Computed properties of Co6ZrSiGe5 (P-6m2)

The starting structure is that of ZrCo6Ge6 (P6/mmm), with 1/6 of the Ge replaced by Si in one ordered arrangement.

GPAW relaxed the cell in PBEsol, with GPAW's PBE PAW data sets, plane waves to 650 eV, Gaussian smearing of 0.1 eV. A copy was also relaxed with the machine-learned potential PET-OMat-S.

Computing times, on virtual CPUs of a shared server
Method | k-points | One run
PBEsol (GPAW) | 7×7×4 | 2.1 min on 8 CPUs
PET-OMat-S | n/a | under 1 s on 1 CPU
One run is the wall time to compute the 13-atom cell from scratch, at fixed geometry with those k-points, plus any analysis of its bands, orbitals and charges, which differs between methods.

The density of states is a broadened average over interpolated bands, and can be 20% or more from the value at the Fermi level itself. The properties listed below are for a state with no moment on Co. The k-mesh alone can make changes of about 3% in the density of states, so its trend here is hardly resolved.

{"space_group": "P-6m2 (No. 187)", "abc_angstrom": [4.979, 4.979, 7.657], "angles": [90, 90, 120], "sites": [["Si", "1f", 0.6667, 0.3333, 0.5], ["Co", "6n", 0.3356, 0.1678, 0.2532], ["Ge", "1b", 0, 0, 0.5], ["Ge", "2h", 0.3333, 0.6667, 0.3412], ["Ge", "1e", 0.6667, 0.3333, 0], ["Ge", "1a", 0, 0, 0], ["Zr", "1c", 0.3333, 0.6667, 0]]}

Method | Formation energy (eV/atom) | Volume per atom (Å³) | Bulk modulus (GPa) | Density of states within 0.4 eV of E_F (states/eV per atom)
PBEsol | −0.459 | 12.64 | n/a | 0.71
PET-OMat-S | −0.376 | 13.07 | 172 | n/a

It has no band gap in PBEsol, and the states at the Fermi level are mainly Co d.

At 0 K, PET-OMat-S finds it unstable, with imaginary vibration at the zone centre (down to 83i cm⁻¹).